Relaxed structures: Ga2PI

In Ga2PI, every P atom was replaced by N, As, Sb or Bi. Each began in the structure of Ga2PI, and the atoms and the lattice relaxed within its symmetry.

Ga2AsI (P3m1), held on the lattice of Ga2PI, relaxed in rVV10:
{"group": "P3m1", "cell": {"a": 3.967, "c": 36.141}, "sites": [["As", "1a", 0, 0, 0.6857], ["As", "1b", "1/3", "2/3", 0.4465], ["As", "1c", "2/3", "1/3", 0.0523], ["As", "1c", "2/3", "1/3", 0.9243], ["Ga", "1a", 0, 0, 0.0278], ["Ga", "1a", 0, 0, 0.4687], ["Ga", "1a", 0, 0, 0.5438], ["Ga", "1a", 0, 0, 0.9492], ["Ga", "1b", "1/3", "2/3", 0.1982], ["Ga", "1b", "1/3", "2/3", 0.301], ["Ga", "1c", "2/3", "1/3", 0.7078], ["Ga", "1c", "2/3", "1/3", 0.7826], ["I", "1a", 0, 0, 0.1458], ["I", "1a", 0, 0, 0.3535], ["I", "1a", 0, 0, 0.8332], ["I", "1b", "1/3", "2/3", 0.5947]]}
